Relaxed structures: K3AsP2

A uniaxial stress strained K3AsP2 along [100]. Positive strain is tensile. The atoms and the rest of the lattice relaxed, so that the only stress is the imposed one.

K3AsP2 (C2/c), relaxed in PBEsol (VASP):
{"group": "C2/c", "cell": {"a": 9.643, "b": 9.718, "c": 8.846, "beta": 111.49}, "sites": [["As", "4e", 0, 0.1486, 0.75], ["K", "4e", 0, 0.1935, 0.25], ["K", "8f", 0.1904, 0.4577, 0.9538], ["P", "8f", 0.1417, 0.2619, 0.6429]]}

K3AsP2 (C2/c), relaxed in LDA (our DFT code):
{"group": "C2/c", "cell": {"a": 9.41, "b": 9.472, "c": 8.726, "beta": 111.76}, "sites": [["As", "4e", 0, 0.1461, 0.75], ["K", "4e", 0, 0.1962, 0.25], ["K", "8f", 0.1912, 0.4575, 0.9519], ["P", "8f", 0.1415, 0.2618, 0.6397]]}

K3AsP2 (C2/c), relaxed in optPBE-vdW (VASP):
{"group": "C2/c", "cell": {"a": 9.85, "b": 9.81, "c": 8.974, "beta": 112.19}, "sites": [["As", "4e", 0, 0.1464, 0.75], ["K", "4e", 0, 0.196, 0.25], ["K", "8f", 0.1888, 0.4585, 0.9556], ["P", "8f", 0.1414, 0.2608, 0.6465]]}

K3AsP2 (C2/c), relaxed in vdW-DF (SIESTA):
{"group": "C2/c", "cell": {"a": 10.073, "b": 9.979, "c": 8.917, "beta": 112.03}, "sites": [["As", "4e", 0, 0.1459, 0.75], ["K", "4e", 0, 0.1935, 0.25], ["K", "8f", 0.1854, 0.4569, 0.9613], ["P", "8f", 0.1459, 0.26, 0.6515]]}

K3AsP2 (C2/c), -0.8% uniaxial strain along [100], relaxed in PBEsol (VASP):
{"group": "C2/c", "cell": {"a": 9.568, "b": 9.656, "c": 9.012, "beta": 111.69}, "sites": [["As", "4e", 0, 0.15, 0.75], ["K", "4e", 0, 0.1949, 0.25], ["K", "8f", 0.1937, 0.4591, 0.9478], ["P", "8f", 0.135, 0.2642, 0.6358]]}

K3AsP2 (C2/c), -0.8% uniaxial strain along [100], relaxed in LDA (our DFT code):
{"group": "C2/c", "cell": {"a": 9.384, "b": 9.431, "c": 8.82, "beta": 111.93}, "sites": [["As", "4e", 0, 0.1471, 0.75], ["K", "4e", 0, 0.1972, 0.25], ["K", "8f", 0.1934, 0.4584, 0.9488], ["P", "8f", 0.1375, 0.2634, 0.6359]]}

K3AsP2 (C2/c), -0.8% uniaxial strain along [100], relaxed in optPBE-vdW (VASP):
{"group": "C2/c", "cell": {"a": 9.753, "b": 9.754, "c": 9.143, "beta": 112.33}, "sites": [["As", "4e", 0, 0.1478, 0.75], ["K", "4e", 0, 0.1974, 0.25], ["K", "8f", 0.1925, 0.4599, 0.9494], ["P", "8f", 0.1349, 0.2632, 0.639]]}

K3AsP2 (C2/c), -0.8% uniaxial strain along [100], relaxed in vdW-DF (SIESTA):
{"group": "C2/c", "cell": {"a": 10.01, "b": 9.972, "c": 8.968, "beta": 112.01}, "sites": [["As", "4e", 0, 0.1461, 0.75], ["K", "4e", 0, 0.1937, 0.25], ["K", "8f", 0.1862, 0.4573, 0.9588], ["P", "8f", 0.1447, 0.2605, 0.6492]]}

K3AsP2 (C2/c), +0.8% uniaxial strain along [100], relaxed in PBEsol (VASP) (doubtful):
{"group": "C2/c", "cell": {"a": 9.722, "b": 9.736, "c": 8.761, "beta": 111.46}, "sites": [["As", "4e", 0, 0.1481, 0.75], ["K", "4e", 0, 0.193, 0.25], ["K", "8f", 0.1892, 0.4572, 0.9572], ["P", "8f", 0.1442, 0.261, 0.6465]]}

K3AsP2 (C2/c), +0.8% uniaxial strain along [100], relaxed in LDA (our DFT code):
{"group": "C2/c", "cell": {"a": 9.535, "b": 9.545, "c": 8.518, "beta": 111.53}, "sites": [["As", "4e", 0, 0.1448, 0.75], ["K", "4e", 0, 0.1942, 0.25], ["K", "8f", 0.1876, 0.456, 0.9598], ["P", "8f", 0.1485, 0.2594, 0.6482]]}

K3AsP2 (C2/c), +0.8% uniaxial strain along [100], relaxed in optPBE-vdW (VASP):
{"group": "C2/c", "cell": {"a": 9.909, "b": 9.839, "c": 8.888, "beta": 112.15}, "sites": [["As", "4e", 0, 0.1459, 0.75], ["K", "4e", 0, 0.1953, 0.25], ["K", "8f", 0.1873, 0.4577, 0.9591], ["P", "8f", 0.1441, 0.2599, 0.6499]]}

K3AsP2 (C2/c), +0.8% uniaxial strain along [100], relaxed in vdW-DF (SIESTA):
{"group": "C2/c", "cell": {"a": 10.172, "b": 9.997, "c": 8.839, "beta": 112.08}, "sites": [["As", "4e", 0, 0.1459, 0.75], ["K", "4e", 0, 0.1928, 0.25], ["K", "8f", 0.1845, 0.456, 0.965], ["P", "8f", 0.1472, 0.2595, 0.6541]]}

K3AsP2 (C2/c), +1.6% uniaxial strain along [100], relaxed in PBEsol (VASP):
{"group": "C2/c", "cell": {"a": 9.799, "b": 9.774, "c": 8.657, "beta": 111.42}, "sites": [["As", "4e", 0, 0.1478, 0.75], ["K", "4e", 0, 0.192, 0.25], ["K", "8f", 0.1876, 0.4562, 0.9618], ["P", "8f", 0.1471, 0.2601, 0.6506]]}

K3AsP2 (C2/c), +1.6% uniaxial strain along [100], relaxed in LDA (our DFT code):
{"group": "C2/c", "cell": {"a": 9.611, "b": 9.57, "c": 8.439, "beta": 111.51}, "sites": [["As", "4e", 0, 0.1447, 0.75], ["K", "4e", 0, 0.1934, 0.25], ["K", "8f", 0.1866, 0.4555, 0.9633], ["P", "8f", 0.1504, 0.2588, 0.6513]]}

K3AsP2 (C2/c), +1.6% uniaxial strain along [100], relaxed in optPBE-vdW (VASP):
{"group": "C2/c", "cell": {"a": 9.987, "b": 9.856, "c": 8.817, "beta": 112.18}, "sites": [["As", "4e", 0, 0.1458, 0.75], ["K", "4e", 0, 0.1947, 0.25], ["K", "8f", 0.1863, 0.4572, 0.9623], ["P", "8f", 0.1458, 0.2594, 0.6528]]}

K3AsP2 (C2/c), +1.6% uniaxial strain along [100], relaxed in vdW-DF (SIESTA):
{"group": "C2/c", "cell": {"a": 10.253, "b": 10.007, "c": 8.792, "beta": 112.18}, "sites": [["As", "4e", 0, 0.1461, 0.75], ["K", "4e", 0, 0.1923, 0.25], ["K", "8f", 0.1839, 0.4554, 0.9677], ["P", "8f", 0.1477, 0.2594, 0.6558]]}

K3AsP2 (C2/c), +1.6% uniaxial strain along [100], other dimensions held, relaxed in PBEsol (VASP):
{"group": "C2/c", "cell": {"a": 9.799, "b": 9.719, "c": 8.861, "beta": 111.78}, "sites": [["As", "4e", 0, 0.1491, 0.75], ["K", "4e", 0, 0.1935, 0.25], ["K", "8f", 0.1896, 0.4573, 0.9569], ["P", "8f", 0.1414, 0.2622, 0.6456]]}

K3AsP2 (C2/c), +1.6% uniaxial strain along [100], other dimensions held, relaxed in LDA (our DFT code):
{"group": "C2/c", "cell": {"a": 9.611, "b": 9.496, "c": 8.669, "beta": 111.99}, "sites": [["As", "4e", 0, 0.1461, 0.75], ["K", "4e", 0, 0.1958, 0.25], ["K", "8f", 0.1892, 0.4568, 0.9579], ["P", "8f", 0.1441, 0.2611, 0.6459]]}

K3AsP2 (C2/c), +1.6% uniaxial strain along [100], other dimensions held, relaxed in optPBE-vdW (VASP):
{"group": "C2/c", "cell": {"a": 9.988, "b": 9.803, "c": 9.021, "beta": 112.52}, "sites": [["As", "4e", 0, 0.1471, 0.75], ["K", "4e", 0, 0.1962, 0.25], ["K", "8f", 0.1885, 0.4581, 0.9579], ["P", "8f", 0.1404, 0.2615, 0.648]]}

K3AsP2 (C2/c), +1.6% uniaxial strain along [100], other dimensions held, relaxed in vdW-DF (SIESTA):
{"group": "C2/c", "cell": {"a": 10.253, "b": 9.989, "c": 8.915, "beta": 112.36}, "sites": [["As", "4e", 0, 0.1468, 0.75], ["K", "4e", 0, 0.193, 0.25], ["K", "8f", 0.1849, 0.4559, 0.965], ["P", "8f", 0.1451, 0.2604, 0.6534]]}
